Computed properties of Hf4ZrS5Se5 (Cm)

The starting structure is that of HfSSe (P3m1), with 1/5 of the Hf replaced by Zr in one ordered arrangement.

Structure relaxed by HSE06+D3 in the program VASP. Relaxed separately: r2SCAN+D3(BJ) (our DFT code) and the machine-learned potential MACE-MPA-0+D3(BJ).

Computing times, on virtual CPUs of a shared AMD EPYC server
Method | k-points | One run
HSE06+D3 (VASP) | 3×3×1 | not given
r2SCAN+D3(BJ) (our DFT code) | 8×8×2 | 2.2 min on 2 CPUs
r2SCAN+rVV10 (our DFT code) | 8×8×2 | 1.7 min on 2 CPUs
mBEEF (VASP) | 8×8×2 | not given
MACE-MPA-0+D3(BJ) | n/a | under 1 s on 1 CPU
One run is the wall time to compute the 15-atom cell from scratch, at fixed geometry with those k-points, plus any analysis of its bands, orbitals and charges, which differs between methods. Semilocal runs correct the energies, forces and stresses of HSE06+D3 (VASP) for a coarse k-mesh, and a single run's time leaves them out.

The formation energy's elemental references include the S8 molecule. HSE06+D3 (VASP): In tests on layered crystals, this functional mostly had a layer's own lattice within 1%, but put the layers 2 to 3% too far apart. The HSE06+D3 k-mesh is coarse, which can put its gap about 0.1 eV off.

The crystal is monoclinic (Cm). Its primitive cell in extended XYZ format, in Å:
15
Lattice="-6.9668 -1.8429 0.0312 -6.9668 1.8429 0.0312 0.2931 0 -14.1689" pbc="T T T"
S -1.972 0 -12.98
S -7.766 0 -1.584
S -13.285 0 -4.382
S -4.877 0 -7.243
S -10.414 0 -10.042
Se -5.79 0 -12.505
Se -11.595 0 -1.139
Se -3.178 0 -4.005
Se -8.702 0 -6.814
Se -0.292 0 -9.678
Zr -8.21 0 -11.34
Hf -0.056 0 -0.039
Hf -5.571 0 -2.84
Hf -11.091 0 -5.642
Hf -2.686 0 -8.511

At 0 K, rVV10 in our DFT code finds no imaginary vibration at the zone centre.

Property | HSE06+D3 | r2SCAN+D3(BJ) | MACE-MPA-0+D3(BJ)
Band gap (eV) | 1.37 | 0.98 | n/a
Formation energy (eV/atom) | n/a | −1.723 | −1.533
Volume per atom (Å³) | 24.25 | 23.84 | 22.86
Bulk modulus (GPa) | n/a | n/a | 36
Harmonic-mean hole mass (m_e) | n/a | 0.32 | n/a

In HSE06+D3 the gap is indirect; the valence edge is mainly Se p and S p.